Relaxed structures: TaNbC2

In TaNbC2, one Nb atom in 7 was replaced by V or W. All runs used one cell of 28 atoms, in which the atoms and the lattice relaxed.

V substituting for Nb in TaNbC2 (R-3m), 1 in 7, relaxed in r2SCAN (VASP):
{"group": "R-3", "cell": {"a": 8.342, "c": 15.449}, "sites": [["C", "6c", 0, 0, 0.2497], ["C", "18f", 0.0465, 0.8116, 0.9162], ["C", "18f", 0.0487, 0.8107, 0.4181], ["Nb", "18f", 0.052, 0.8077, 0.6676], ["Ta", "3b", 0, 0, 0.5], ["Ta", "18f", 0.0487, 0.8141, 0.1645], ["V", "3a", 0, 0, 0]]}

V substituting for Nb in TaNbC2 (R-3m), 1 in 7, relaxed in PBEsol (VASP):
{"group": "R-3", "cell": {"a": 8.288, "c": 15.339}, "sites": [["C", "6c", 0, 0, 0.2498], ["C", "18f", 0.0461, 0.2338, 0.9168], ["C", "18f", 0.0485, 0.2382, 0.4177], ["Nb", "18f", 0.0507, 0.2424, 0.6673], ["Ta", "3b", 0, 0, 0.5], ["Ta", "18f", 0.0477, 0.2355, 0.1654], ["V", "3a", 0, 0, 0]]}

W substituting for Nb in TaNbC2 (R-3m), 1 in 7, relaxed in r2SCAN (VASP):
{"group": "R-3", "cell": {"a": 8.359, "c": 15.468}, "sites": [["C", "6c", 0, 0, 0.2489], ["C", "18f", 0.0465, 0.2359, 0.9156], ["C", "18f", 0.0481, 0.2382, 0.418], ["Nb", "18f", 0.05, 0.2401, 0.6673], ["Ta", "3b", 0, 0, 0.5], ["Ta", "18f", 0.0487, 0.237, 0.1663], ["W", "3a", 0, 0, 0]]}

W substituting for Nb in TaNbC2 (R-3m), 1 in 7, relaxed in PBEsol (VASP):
{"group": "R-3", "cell": {"a": 8.305, "c": 15.37}, "sites": [["C", "6c", 0, 0, 0.2491], ["C", "18f", 0.0463, 0.811, 0.9161], ["C", "18f", 0.0478, 0.8095, 0.4176], ["Nb", "18f", 0.0487, 0.8098, 0.6669], ["Ta", "3b", 0, 0, 0.5], ["Ta", "18f", 0.0478, 0.8098, 0.1669], ["W", "3a", 0, 0, 0]]}
